Relaxed structures from a DFT study of interstitial Ag in SiO2 (P3221)

They can include metastable forms and reference structures, such as a clean host or a free molecule. Learned potentials proposed many of the starting structures, and made any amorphous part.

A periodic cell (AgO108Si54, charge +1), relaxed in r2SCAN:
163
Lattice="7.3794 -4.2605 -10.8317 0 8.521 -10.8317 7.3794 4.2605 10.8317" pbc="T T T"
O 8.699 5.318 -17.398
O 5.712 3.667 -16.984
Si 6.22 2.299 -16.301
O 7.684 2.598 -15.691
O 7.673 6.038 -15.079
Si 8.648 2.068 -14.507
Si 6.204 6.277 -14.461
Si 11.134 6.235 -14.43
O 8.048 0.679 -13.957
O 5.672 4.884 -13.846
O 10.595 4.857 -13.793
O 8.698 3.128 -13.29
O 6.241 7.39 -13.29
O 11.206 7.35 -13.255
Si 7.181 0.1 -12.732
Si 4.729 4.286 -12.679
Si 9.633 4.269 -12.635
O 6.235 1.214 -12.061
O 3.794 5.463 -12.077
O 8.698 5.43 -12.024
O 8.246 -0.39 -11.604
O 5.636 3.695 -11.476
O 8.09 7.923 -11.468
O 10.543 3.657 -11.446
O 13.096 7.807 -11.416
O 3.061 7.891 -11.378
Si 8.706 -1.737 -10.901
Si 6.161 2.299 -10.857
Si 11.086 2.272 -10.824
Si 13.492 6.343 -10.837
Si 3.704 6.495 -10.846
Si 8.608 6.53 -10.844
O 7.614 2.519 -10.191
O 5.141 6.774 -10.188
O 10.06 6.754 -10.183
Ag 0.719 8.52 -9.934
O 7.591 -2.132 -9.748
O 10.072 1.737 -9.687
O 5.152 1.756 -9.714
O 2.74 5.865 -9.699
O 12.482 5.887 -9.691
O 7.602 6.015 -9.692
Si 6.114 -2.083 -9.022
Si 3.707 1.988 -9.036
Si 8.621 1.995 -9.04
Si 1.327 5.998 -8.959
Si 11.056 6.241 -9.026
Si 6.154 6.253 -9.034
O 3.062 9.15 -8.483
O 8.087 0.605 -8.415
O 5.633 4.866 -8.401
O 8.092 9.118 -8.391
O 13.097 9.235 -8.444
O 10.551 4.881 -8.34
O 1.387 7.243 -7.887
O 6.216 7.365 -7.863
O 11.223 7.424 -7.94
O 6.18 -1.068 -7.791
O 3.807 3.07 -7.84
O 8.712 3.078 -7.845
Si 12.143 8.57 -7.285
Si 7.203 0.029 -7.19
Si 4.723 4.239 -7.222
Si 9.637 4.222 -7.186
Si 2.275 8.464 -7.235
Si 7.166 8.5 -7.22
O 3.757 5.373 -6.592
O 8.688 5.364 -6.568
O 13.687 5.41 -6.61
O 6.242 9.653 -6.571
O 11.207 9.692 -6.606
O 11.18 1.127 -6.548
O 6.3 1.179 -6.532
O 8.179 -0.657 -6.104
O 3.214 -0.597 -6.067
O 3.292 7.897 -6.132
O 8.105 7.873 -6.065
O 10.593 3.619 -6.029
O 5.668 3.674 -6.042
O 0.667 3.58 -5.904
Si 3.754 -1.975 -5.43
Si 8.677 -2.035 -5.427
Si 1.269 2.192 -5.353
Si 11.127 2.242 -5.377
Si 6.221 2.31 -5.389
Si 3.766 6.51 -5.443
Si 8.655 6.5 -5.425
O 10.145 -1.813 -4.792
O 5.223 -1.736 -4.81
O 2.749 2.433 -4.762
O 7.693 2.545 -4.787
O 5.238 6.71 -4.824
O 10.129 6.767 -4.823
O 12.595 2.45 -4.73
O 2.748 6.087 -4.268
O 12.595 6.07 -4.299
O 5.238 1.811 -4.204
O 10.129 1.753 -4.202
O 7.692 5.974 -4.241
O 5.224 10.257 -4.217
O 10.145 10.332 -4.237
Si 11.128 6.278 -3.65
Si 3.767 2.01 -3.586
Si 8.655 2.02 -3.602
Si 13.599 1.962 -3.558
Si 6.22 6.21 -3.64
Si 8.678 10.556 -3.601
O 8.107 0.646 -2.962
O 5.669 4.847 -2.986
O 10.596 4.9 -2.999
O 3.294 0.624 -2.897
O 13.093 0.594 -2.875
O 8.179 9.179 -2.923
O 8.688 3.158 -2.46
O 6.3 7.343 -2.497
O 11.18 7.393 -2.48
O 8.699 11.726 -2.464
O 3.756 3.149 -2.438
O 13.685 3.112 -2.418
Si 7.165 0.02 -1.808
Si 2.276 0.057 -1.795
Si 4.722 4.281 -1.806
Si 9.637 4.299 -1.841
Si 7.202 8.492 -1.838
Si 12.143 -0.049 -1.743
O 6.216 1.156 -1.166
O 8.714 5.445 -1.185
O 3.807 5.451 -1.189
O 6.179 9.588 -1.237
O 11.224 1.097 -1.087
O 1.389 1.279 -1.143
O 10.551 3.64 -0.686
O 5.631 3.654 -0.627
O 8.086 7.916 -0.613
Si 6.154 2.268 0.005
Si 11.057 2.28 -0.002
Si 8.621 6.526 0.011
O 7.602 2.505 0.664
O 12.483 2.634 0.664
O 2.74 2.656 0.671
O 5.151 6.764 0.686
O 10.072 6.783 0.659
O 7.59 10.651 0.719
O 5.141 1.746 1.159
O 10.061 1.767 1.155
O 7.613 6.001 1.162
Si 3.704 2.026 1.817
Si 8.608 1.99 1.816
Si 6.161 6.223 1.828
O 5.638 4.827 2.449
O 10.544 4.863 2.417
O 8.247 8.911 2.576
O 3.795 3.058 3.05
O 8.697 3.091 2.995
O 6.234 7.31 3.03
Si 9.633 4.252 3.606
Si 4.73 4.234 3.651
Si 7.182 8.422 3.703
O 8.698 5.393 4.26
O 5.672 3.637 4.818
Si 6.205 2.244 5.433
O 7.674 2.482 6.05
O 7.685 5.924 6.663

A periodic cell (AgO108Si54, charge -1), relaxed in r2SCAN:
163
Lattice="7.3794 -4.2605 -10.8317 0 8.521 -10.8317 7.3794 4.2605 10.8317" pbc="T T T"
O 5.831 5.014 -19.128
O 8.682 5.333 -17.409
O 5.706 3.633 -16.887
Si 6.235 2.25 -16.261
O 7.692 2.479 -15.616
O 7.698 6.037 -15.073
Si 11.104 6.254 -14.481
Si 8.68 1.954 -14.445
Si 6.23 6.255 -14.446
O 8.147 0.577 -13.822
O 5.71 4.858 -13.83
O 10.61 4.868 -13.82
O 8.753 3.087 -13.289
O 6.284 7.345 -13.253
O 11.081 7.412 -13.347
Si 9.686 4.234 -12.653
Si 4.759 4.261 -12.666
Si 7.243 -0.046 -12.619
O 6.283 1.145 -12.056
O 3.84 5.425 -12.039
O 8.761 5.386 -12.004
O 5.674 3.632 -11.494
O 10.63 3.615 -11.495
O 12.885 7.603 -11.483
O 8.186 7.909 -11.518
O 3.262 7.954 -11.544
O 8.142 -0.6 -11.436
Si 6.224 2.242 -10.877
Si 8.665 6.52 -10.858
Si 3.735 6.57 -10.897
O 7.683 2.514 -10.24
O 5.172 6.798 -10.195
O 10.101 6.75 -10.162
O 2.703 6.029 -9.77
O 5.234 1.738 -9.698
O 10.132 1.766 -9.668
O 7.633 6.035 -9.718
O 12.481 5.776 -9.645
O 7.843 -1.829 -9.232
Si 8.656 1.996 -9.055
Si 6.185 6.28 -9.057
Si 3.792 1.972 -9.023
Si 1.285 6.163 -9.033
Si 11.089 6.249 -8.989
Si 6.302 -2.054 -8.9
O 8.109 0.665 -8.379
O 5.664 4.889 -8.435
O 3.225 9.11 -8.379
O 10.566 4.912 -8.285
O 8.186 9.122 -8.335
O 11.309 7.455 -7.951
O 8.719 3.118 -7.89
O 1.327 7.333 -7.92
O 6.286 7.375 -7.872
O 3.896 3.061 -7.833
O 6.03 -0.966 -7.704
Si 2.258 8.487 -7.256
Si 7.183 0.053 -7.212
Si 9.636 4.219 -7.177
Si 4.775 4.272 -7.238
Si 7.214 8.508 -7.198
Si 12.216 8.585 -7.232
O 11.194 1.114 -6.575
O 6.387 1.303 -6.576
O 3.779 5.385 -6.63
O 8.685 5.364 -6.571
O 13.697 5.401 -6.607
O 6.278 9.646 -6.55
O 11.222 9.67 -6.566
O 3.24 -0.607 -6.052
O 8.137 -0.635 -6.092
O 5.759 3.782 -6.053
O 3.188 7.859 -6.08
O 0.742 3.607 -5.966
O 10.573 3.59 -6.019
O 8.126 7.868 -6.023
Si 8.657 -2.022 -5.463
Si 3.783 -1.98 -5.413
Si 1.302 2.215 -5.367
Si 11.132 2.208 -5.39
Si 6.307 2.402 -5.419
Si 3.734 6.485 -5.444
Si 8.668 6.48 -5.413
O 10.143 -1.813 -4.861
O 5.246 -1.753 -4.783
O 7.758 2.642 -4.756
O 5.214 6.682 -4.823
O 10.139 6.702 -4.796
O 12.587 2.423 -4.739
O 2.762 2.455 -4.736
O 5.305 1.847 -4.297
O 7.693 5.925 -4.262
O 2.763 5.983 -4.256
O 12.605 5.994 -4.275
O 10.139 1.697 -4.22
O 5.22 10.306 -4.22
O 10.158 10.296 -4.249
Si 6.227 6.191 -3.661
Si 13.604 1.932 -3.57
Si 3.844 1.959 -3.629
Si 8.687 2.009 -3.595
Si 11.152 6.234 -3.622
Si 8.717 10.61 -3.592
O 3.52 0.459 -3.127
O 8.075 0.64 -3.01
O 13.073 0.551 -2.902
O 5.732 4.852 -2.939
O 10.639 4.861 -2.949
O 8.2 9.256 -2.873
O 6.359 7.352 -2.561
O 3.937 3.071 -2.469
O 11.198 7.38 -2.482
O 8.799 3.073 -2.388
O 13.666 3.084 -2.45
Si 2.446 0.164 -1.924
Si 12.081 -0.071 -1.79
Si 7.198 0.001 -1.813
Si 4.795 4.219 -1.781
Si 9.733 4.227 -1.769
Si 7.255 8.464 -1.843
O 1.884 1.618 -1.596
O 3.85 5.373 -1.161
O 6.154 9.438 -1.19
O 6.271 1.125 -1.131
O 11.256 1.093 -1.057
O 8.79 5.359 -1.12
O 8.174 7.851 -0.666
O 5.729 3.637 -0.594
O 10.681 3.615 -0.62
Ag 0.12 0.186 0.005
Si 1.264 2.179 0.003
Si 6.217 2.237 0.045
Si 3.763 6.493 -0.003
Si 8.7 6.493 0.024
Si 6.06 10.487 0.001
Si 11.207 2.255 0.074
O 2.796 2.49 0.612
O 7.699 2.448 0.657
O 12.643 2.543 0.718
O 5.219 6.741 0.652
O 10.148 6.767 0.674
O 7.524 10.696 0.663
O 5.238 1.745 1.226
O 10.171 1.767 1.219
O 7.681 6.006 1.178
Si 3.728 1.982 1.792
Si 8.699 1.982 1.835
Si 6.218 6.235 1.819
O 10.617 4.854 2.429
O 5.686 4.855 2.454
O 8.265 9.038 2.522
O 3.821 3.073 2.997
O 8.738 3.115 2.987
O 6.3 7.353 2.986
Si 4.747 4.225 3.614
Si 9.688 4.261 3.611
Si 7.25 8.473 3.653
O 8.762 5.417 4.242
O 5.701 3.637 4.783
Si 6.224 2.259 5.433
O 7.688 2.488 6.056
O 7.656 5.916 6.577
O 8.797 3.293 8.307

A periodic cell (AgO108Si54, atomic moments summing to 0.6 μB), relaxed in r2SCAN:
163
Lattice="7.3794 -4.2605 -10.8317 0 8.521 -10.8317 7.3794 4.2605 10.8317" pbc="T T T"
O 8.678 5.36 -17.441
O 5.707 3.63 -16.909
Si 6.226 2.254 -16.255
O 7.684 2.508 -15.62
O 7.686 6.006 -15.083
Si 8.67 1.975 -14.454
Si 11.102 6.233 -14.489
Si 6.225 6.238 -14.443
O 8.12 0.593 -13.843
O 5.709 4.848 -13.808
O 10.601 4.853 -13.823
O 11.103 7.389 -13.352
O 8.746 3.081 -13.277
O 6.282 7.349 -13.27
Si 7.225 -0.013 -12.638
Si 9.677 4.234 -12.647
Si 4.752 4.253 -12.65
O 6.268 1.144 -12.03
O 3.829 5.426 -12.037
O 8.749 5.389 -12.012
O 8.174 -0.557 -11.465
O 5.659 3.632 -11.466
O 10.619 3.624 -11.482
O 12.911 7.636 -11.472
O 3.249 7.939 -11.491
O 8.171 7.905 -11.508
Si 3.738 6.537 -10.867
Si 8.661 6.515 -10.857
Si 6.209 2.245 -10.849
Si 13.435 6.237 -10.822
O 7.67 2.493 -10.209
O 10.106 6.747 -10.179
O 5.173 6.767 -10.176
O 5.222 1.727 -9.675
O 10.124 1.75 -9.667
O 2.694 6.005 -9.75
O 7.642 6.025 -9.706
O 12.481 5.787 -9.634
O 7.785 -2.007 -9.364
Si 3.775 1.972 -9.012
Si 8.656 1.97 -9.037
Si 1.274 6.154 -9.023
Si 11.067 6.224 -8.993
Si 6.197 6.258 -9.039
Si 6.234 -2.096 -8.926
O 8.107 0.606 -8.392
O 5.688 4.865 -8.411
O 3.201 9.115 -8.411
O 8.173 9.11 -8.364
O 10.52 4.885 -8.315
O 13.16 9.232 -8.344
O 1.312 7.355 -7.942
O 6.281 7.364 -7.864
O 11.271 7.415 -7.931
O 3.868 3.073 -7.832
O 8.717 3.061 -7.845
O 6.076 -1.006 -7.741
Si 2.25 8.495 -7.264
Si 7.175 0.049 -7.197
Si 9.63 4.193 -7.168
Si 4.768 4.265 -7.228
Si 7.224 8.495 -7.208
Si 12.184 8.553 -7.24
O 11.203 1.105 -6.56
O 6.333 1.265 -6.572
O 3.791 5.401 -6.628
O 13.688 5.384 -6.579
O 6.302 9.645 -6.555
O 11.211 9.654 -6.578
O 8.677 5.324 -6.541
O 8.112 -0.635 -6.069
O 3.178 7.872 -6.091
O 3.23 -0.629 -6.049
O 0.753 3.598 -5.968
O 10.605 3.588 -6.025
O 5.724 3.747 -6.03
O 8.148 7.857 -6.045
Si 8.647 -2.027 -5.457
Si 3.766 -2.007 -5.412
Si 1.311 2.208 -5.367
Si 11.152 2.209 -5.383
Si 6.292 2.374 -5.409
Si 3.73 6.502 -5.443
Si 8.659 6.469 -5.408
O 10.131 -1.819 -4.857
O 5.228 -1.781 -4.777
O 2.789 2.437 -4.762
O 7.771 2.584 -4.799
O 5.199 6.718 -4.806
O 10.127 6.7 -4.784
O 12.615 2.413 -4.735
O 2.749 5.992 -4.266
O 12.601 6.015 -4.26
O 10.166 1.711 -4.2
O 5.328 1.858 -4.232
O 7.669 5.951 -4.249
O 5.211 10.282 -4.241
O 10.142 10.271 -4.245
Si 13.621 1.932 -3.56
Si 3.846 1.978 -3.625
Si 8.695 2.002 -3.605
Si 6.199 6.188 -3.646
Si 11.144 6.238 -3.612
Si 8.7 10.564 -3.584
O 3.479 0.499 -3.083
O 8.099 0.631 -3.006
O 5.678 4.824 -2.977
O 10.635 4.859 -2.95
O 13.107 0.551 -2.874
O 8.16 9.207 -2.895
O 6.327 7.305 -2.496
O 11.186 7.377 -2.466
O 8.804 11.75 -2.482
O 3.85 3.067 -2.433
O 8.76 3.095 -2.419
O 13.679 3.071 -2.419
Si 2.453 0.091 -1.9
Si 12.076 -0.078 -1.799
Si 7.202 -0.004 -1.82
Si 4.763 4.22 -1.788
Si 9.704 4.235 -1.784
Si 7.229 8.442 -1.827
O 1.75 1.479 -1.466
O 3.841 5.383 -1.156
O 6.152 9.455 -1.185
O 6.268 1.124 -1.149
O 11.232 1.083 -1.083
O 8.771 5.372 -1.131
O 5.708 3.627 -0.617
O 10.643 3.606 -0.634
O 8.165 7.866 -0.646
Ag 0.121 0.202 0.003
Si 6.222 2.237 0.024
Si 11.17 2.245 0.043
Si 1.325 2.293 0.002
Si 3.757 6.502 0.005
Si 8.689 6.495 0.025
O 2.811 2.538 0.638
O 7.699 2.454 0.642
O 12.63 2.519 0.666
O 5.211 6.749 0.663
O 10.142 6.758 0.67
O 7.527 10.742 0.663
O 5.239 1.735 1.204
O 10.167 1.756 1.212
O 7.675 6.005 1.182
Si 3.758 1.984 1.808
Si 8.69 1.974 1.824
Si 6.212 6.231 1.823
O 5.681 4.844 2.447
O 10.604 4.853 2.445
O 8.231 9.041 2.526
O 3.838 3.06 3.016
O 8.731 3.099 2.984
O 6.293 7.335 3.004
Si 4.762 4.226 3.624
Si 9.674 4.244 3.618
Si 7.235 8.462 3.667
O 8.741 5.391 4.261
O 5.717 3.635 4.788
Si 6.229 2.251 5.432
O 7.681 2.497 6.082
O 7.693 5.933 6.619

A periodic cell (AgO108Si54, charge +2, atomic moments summing to 0.9 μB), relaxed in r2SCAN:
163
Lattice="7.3794 -4.2605 -10.8317 0 8.521 -10.8317 7.3794 4.2605 10.8317" pbc="T T T"
O 8.682 5.407 -17.488
O 5.694 3.67 -16.894
Si 6.222 2.285 -16.257
O 7.697 2.524 -15.649
O 7.686 6.014 -15.097
Si 8.679 2.017 -14.47
Si 11.1 6.202 -14.519
Si 6.232 6.258 -14.439
O 8.129 0.62 -13.864
O 10.601 4.848 -13.824
O 5.702 4.869 -13.819
O 11.058 7.386 -13.391
O 8.725 3.104 -13.272
O 6.294 7.362 -13.26
Si 7.247 0.048 -12.649
Si 9.669 4.248 -12.638
Si 4.779 4.255 -12.644
O 6.293 1.153 -11.992
O 3.856 5.421 -12.007
O 8.754 5.409 -11.995
O 8.253 -0.509 -11.488
O 5.708 3.653 -11.466
O 10.631 3.652 -11.483
O 12.859 7.745 -11.482
O 3.39 7.948 -11.486
O 8.168 7.914 -11.472
Si 6.231 2.274 -10.819
Si 13.456 6.331 -10.776
Si 3.812 6.519 -10.831
Si 8.68 6.528 -10.831
O 7.695 2.501 -10.183
O 10.152 6.763 -10.195
O 5.234 6.769 -10.144
O 7.675 -2.545 -9.858
O 2.688 6.079 -9.758
O 5.233 1.744 -9.664
O 10.17 1.789 -9.659
O 12.534 5.935 -9.56
O 7.703 6.042 -9.643
Si 6.22 -2.273 -9.075
Si 1.253 6.271 -9.069
Si 3.77 1.991 -9.028
Si 8.706 2.001 -9.025
Si 6.249 6.274 -8.988
Si 11.058 6.253 -8.96
O 8.22 0.58 -8.423
O 5.707 4.882 -8.396
O 3.22 9.149 -8.415
O 8.152 9.143 -8.384
O 13.103 9.125 -8.419
O 10.544 4.872 -8.34
O 6.353 -1.14 -7.958
O 1.305 7.43 -7.959
O 3.84 3.108 -7.864
O 8.732 3.071 -7.814
O 6.296 7.388 -7.816
O 11.18 7.414 -7.849
Si 7.254 0.015 -7.26
Si 2.267 8.525 -7.261
Si 9.635 4.237 -7.167
Si 4.771 4.264 -7.236
Si 7.239 8.541 -7.193
Si 12.144 8.548 -7.223
O 6.317 1.171 -6.65
O 11.233 1.172 -6.564
O 3.808 5.391 -6.597
O 8.707 5.399 -6.559
O 13.649 5.431 -6.599
O 11.239 9.727 -6.595
O 6.338 9.716 -6.542
O 8.137 -0.622 -6.072
O 5.748 3.68 -6.091
O 3.185 7.885 -6.101
O 3.233 -0.574 -6.031
O 10.59 3.647 -5.998
O 0.736 3.656 -6.041
O 8.184 7.93 -6.033
Si 8.651 -2.022 -5.463
Si 6.291 2.295 -5.483
Si 3.776 -1.957 -5.408
Si 1.294 2.278 -5.415
Si 11.129 2.262 -5.382
Si 3.751 6.52 -5.443
Si 8.688 6.529 -5.406
O 10.147 -1.844 -4.89
O 5.232 -1.732 -4.765
O 2.76 2.528 -4.786
O 7.754 2.492 -4.841
O 5.22 6.762 -4.819
O 10.153 6.761 -4.776
O 12.583 2.477 -4.693
O 5.288 1.832 -4.307
O 2.769 6.037 -4.252
O 10.167 1.712 -4.208
O 7.688 6.018 -4.248
O 12.62 6.034 -4.247
O 5.231 10.305 -4.221
O 10.151 10.333 -4.222
Si 3.837 2.068 -3.68
Si 6.214 6.249 -3.651
Si 8.685 1.989 -3.618
Si 13.619 2.003 -3.574
Si 11.153 6.26 -3.61
Si 8.706 10.583 -3.567
O 3.402 0.627 -3.066
O 8.139 0.615 -2.982
O 5.691 4.875 -2.993
O 10.632 4.87 -2.976
O 8.152 9.258 -2.857
O 13.116 0.606 -2.807
O 3.843 3.115 -2.45
O 8.742 3.118 -2.462
O 6.296 7.379 -2.499
O 13.748 3.055 -2.354
O 11.21 7.374 -2.439
O 8.827 11.774 -2.408
Si 2.568 0.043 -1.861
Si 7.222 0.002 -1.802
Si 11.929 -0.028 -1.85
Si 4.777 4.273 -1.808
Si 9.675 4.268 -1.822
Si 7.21 8.485 -1.796
O 6.292 1.153 -1.159
O 1.646 1.281 -1.175
O 3.831 5.409 -1.17
O 8.746 5.409 -1.169
O 11.083 1.117 -1.15
O 6.171 9.547 -1.135
O 10.614 3.645 -0.654
O 5.703 3.653 -0.637
O 8.141 7.894 -0.624
Si 6.248 2.277 0.001
Si 11.096 2.269 0.006
Si 1.445 2.444 0.035
Si 3.782 6.533 -0.007
Si 8.692 6.512 0.01
O 12.617 2.413 0.549
O 7.708 2.521 0.642
O 5.25 6.754 0.622
O 10.157 6.761 0.633
O 7.558 11.017 0.587
O 2.828 2.648 0.764
O 5.257 1.768 1.181
O 10.158 1.79 1.219
O 7.704 6.017 1.189
Si 8.677 2.014 1.834
Si 6.234 6.254 1.806
Si 3.839 2.014 1.885
O 10.612 4.869 2.443
O 8.119 9.159 2.419
O 5.713 4.873 2.462
O 8.735 3.116 3.013
O 6.275 7.383 2.965
O 3.908 3.077 3.088
Si 9.675 4.278 3.62
Si 7.198 8.534 3.608
Si 4.809 4.285 3.661
O 8.736 5.428 4.251
O 5.736 3.713 4.858
Si 6.244 2.305 5.456
O 7.676 2.585 6.15
O 7.689 6.001 6.609
Ag 7.242 4.528 9.914

A periodic cell (AgO108Si54, charge +1), relaxed in r2SCAN:
163
Lattice="7.3794 -4.2605 -10.8317 0 8.521 -10.8317 7.3794 4.2605 10.8317" pbc="T T T"
O 8.734 5.361 -17.385
O 5.69 3.623 -16.914
Si 6.221 2.241 -16.282
O 7.709 2.453 -15.689
O 7.699 6.026 -15.049
Si 8.643 1.999 -14.458
Si 11 6.375 -14.462
Si 6.226 6.259 -14.428
O 8.152 0.612 -13.812
O 5.714 4.871 -13.792
O 10.307 5.044 -13.771
O 8.562 3.14 -13.302
O 6.276 7.386 -13.269
O 11.119 7.446 -13.281
Si 7.217 -0.006 -12.64
Si 4.754 4.262 -12.643
Si 9.403 4.3 -12.599
O 6.272 1.134 -11.999
O 3.842 5.428 -12.005
O 8.493 5.396 -11.893
O 13.105 7.805 -11.573
O 8.167 -0.599 -11.475
O 5.664 3.627 -11.468
O 10.447 3.634 -11.511
O 3.233 7.92 -11.458
O 8.124 7.938 -11.43
Si 8.684 -1.987 -10.834
Si 6.215 2.252 -10.834
Si 11.078 2.264 -10.845
Si 3.768 6.536 -10.83
Si 8.607 6.558 -10.76
O 7.689 2.504 -10.222
O 10.126 6.681 -10.237
O 5.222 6.792 -10.176
O 12.597 5.939 -9.778
O 7.679 -2.487 -9.672
O 10.109 1.701 -9.699
O 2.774 6.005 -9.67
O 5.264 1.752 -9.626
O 7.668 6.108 -9.535
Si 11.161 6.196 -9.086
Si 6.215 -2.273 -9.035
Si 3.811 1.962 -8.965
Si 8.654 1.968 -9.043
Si 1.32 6.232 -9.017
Si 6.172 6.294 -8.968
O 10.685 4.788 -8.454
O 8.114 0.589 -8.413
O 5.635 4.896 -8.375
O 3.224 9.127 -8.367
O 13.091 9.102 -8.427
O 8.107 9.134 -8.342
O 6.236 -1.164 -7.861
O 8.763 3.084 -7.882
O 11.241 7.325 -7.93
O 3.853 3.073 -7.788
O 1.411 7.319 -7.821
O 6.201 7.387 -7.778
Si 9.722 4.232 -7.278
Si 12.149 8.487 -7.266
Si 7.162 -0.002 -7.245
Si 4.768 4.251 -7.177
Si 2.32 8.494 -7.191
Si 7.179 8.517 -7.169
O 8.827 5.458 -6.739
O 6.254 1.171 -6.616
O 11.177 1.158 -6.576
O 13.64 5.387 -6.619
O 11.222 9.645 -6.626
O 3.84 5.379 -6.482
O 6.241 9.644 -6.501
O 3.286 -0.614 -6.069
O 8.073 -0.627 -6.072
O 0.759 3.631 -6.066
O 5.757 3.676 -6.036
O 10.593 3.651 -6.048
O 3.295 7.91 -6.023
O 8.126 7.881 -6.018
Si 3.803 -2.01 -5.463
Si 8.744 6.483 -5.503
Si 8.625 -1.994 -5.442
Si 1.304 2.258 -5.419
Si 6.239 2.263 -5.423
Si 11.134 2.272 -5.406
Si 3.797 6.528 -5.356
O 5.253 -1.79 -4.797
O 10.092 -1.664 -4.849
O 2.759 2.518 -4.771
O 7.708 2.459 -4.797
O 12.606 2.51 -4.792
O 10.178 6.73 -4.816
O 5.272 6.738 -4.668
O 7.762 5.804 -4.402
O 5.229 1.779 -4.257
O 10.148 10.314 -4.315
O 10.162 1.763 -4.217
O 12.636 6.017 -4.245
O 2.79 6.123 -4.151
O 5.095 10.276 -4.211
Si 6.388 6.101 -3.656
Si 3.769 2.011 -3.615
Si 8.689 1.994 -3.601
Si 13.601 1.998 -3.625
Si 11.165 6.25 -3.622
Si 8.72 10.553 -3.63
O 3.261 0.629 -2.964
O 13.055 0.617 -2.994
O 10.639 4.876 -2.964
O 8.338 9.127 -2.977
O 8.15 0.627 -2.936
O 5.786 4.805 -2.937
O 3.831 3.137 -2.452
O 8.735 3.138 -2.459
O 6.699 7.215 -2.476
O 11.197 7.387 -2.472
Ag 4.712 8.098 -2.456
O 8.771 11.656 -2.457
O 13.67 3.102 -2.447
Si 2.318 0.022 -1.802
Si 7.195 0.019 -1.782
Si 12.14 0.006 -1.816
Si 4.78 4.25 -1.791
Si 9.696 4.256 -1.808
Si 7.498 8.482 -1.792
O 1.37 1.164 -1.176
O 8.778 5.412 -1.154
O 3.868 5.472 -1.233
O 6.428 9.557 -1.196
O 11.228 1.122 -1.116
O 6.25 1.163 -1.147
O 10.603 3.622 -0.634
O 5.655 3.653 -0.578
O 8.358 7.932 -0.573
Si 6.202 2.262 0.04
Si 11.127 2.253 0.03
Si 8.735 6.487 0.049
Si 6.271 10.723 -0.048
O 2.767 2.492 0.639
O 12.59 2.507 0.647
O 5.157 6.816 0.619
O 7.671 2.49 0.662
O 10.173 6.703 0.717
O 7.691 11.008 0.653
O 7.622 6.026 1.122
O 10.123 1.739 1.19
O 5.22 1.76 1.219
Si 3.744 1.992 1.826
Si 8.663 1.982 1.834
Si 6.168 6.265 1.778
O 5.628 4.885 2.421
O 8.156 9.105 2.43
O 10.655 4.827 2.457
O 3.778 3.114 2.989
O 8.745 3.101 2.999
O 6.262 7.365 2.952
Si 9.7 4.243 3.618
Si 4.72 4.264 3.613
Si 7.208 8.5 3.593
O 8.771 5.397 4.253
O 5.646 3.635 4.79
Si 6.148 2.261 5.466
O 7.597 2.48 6.134
O 7.682 6.008 6.575

A periodic cell (AgO48Si24, charge +1), relaxed in r2SCAN:
73
Lattice="-4.9196 -8.521 0 -9.8392 0 0 0 0 -10.8317" pbc="T T T"
Si -8.572 -6.253 -10.78
Si -13.275 -6.123 -10.805
Si -6.037 -2.054 -10.802
Si -1.332 -2.104 -10.8
O -7.044 -6.145 -10.265
O -9.69 -1.673 -10.277
O -11.927 -5.789 -10.017
O -4.637 -1.953 -10.034
O -4.551 -6.797 -9.827
O -7.216 -2.453 -9.786
O -2.172 -2.638 -9.555
O -9.511 -6.692 -9.546
Si -6.004 -6.597 -9.107
Si -8.652 -2.189 -9.117
Si -10.961 -6.439 -8.885
Si -3.605 -2.355 -8.867
O -6.472 -8.002 -8.461
O -9.206 -3.562 -8.488
O -11.576 -7.836 -8.375
O -4.042 -3.722 -8.155
O -8.549 -1.081 -7.952
O -5.951 -5.484 -7.944
O -3.487 -1.144 -7.81
O -10.872 -5.403 -7.653
Si -12.509 -8.516 -7.244
Si -7.433 -8.506 -7.249
Si -9.94 -4.172 -7.183
Si -5.119 -4.361 -7.14
O -8.314 -7.266 -6.708
O -6.127 -3.214 -6.618
O -13.445 -7.417 -6.53
O -10.835 -3.053 -6.45
O -8.835 -4.726 -6.138
O -6.645 -0.68 -6.13
O -1.617 -0.543 -6.021
O -4.331 -4.996 -5.885
Si -8.419 -6.161 -5.538
Si -6.103 -2.053 -5.493
Si -3.695 -6.361 -5.313
Si -1.106 -1.905 -5.322
O -4.596 -1.86 -4.951
O -7.01 -5.998 -4.769
O -12.074 -6.068 -4.705
O -9.514 -1.627 -4.617
O -9.5 -6.649 -4.453
O -7.034 -2.484 -4.24
O -2.144 -2.384 -4.175
O -4.651 -6.944 -4.125
Si -10.895 -6.477 -3.693
Si -3.678 -2.276 -3.693
Si -6.119 -6.561 -3.564
Si -8.442 -2.171 -3.54
O -11.19 -7.918 -3.023
O -4.163 -3.669 -3.038
O -6.794 -7.897 -2.884
O -8.986 -3.498 -2.823
O -10.802 -5.374 -2.523
O -3.825 -1.126 -2.548
O -5.972 -5.471 -2.377
O -8.211 -1.016 -2.395
Si -12.062 -8.452 -1.803
Si -5.044 -4.265 -1.824
Si -9.96 -4.234 -1.772
Si -2.93 -0.033 -1.808
Ag -5.025 -8.307 -1.278
O -12.915 -7.207 -1.157
O -5.983 -3.129 -1.175
O -8.687 -7.376 -1.123
O -11.019 -3.18 -1.149
O -4.049 -4.816 -0.669
O -9.061 -4.852 -0.579
O -2.063 -0.782 -0.622
O -6.314 -0.592 -0.608
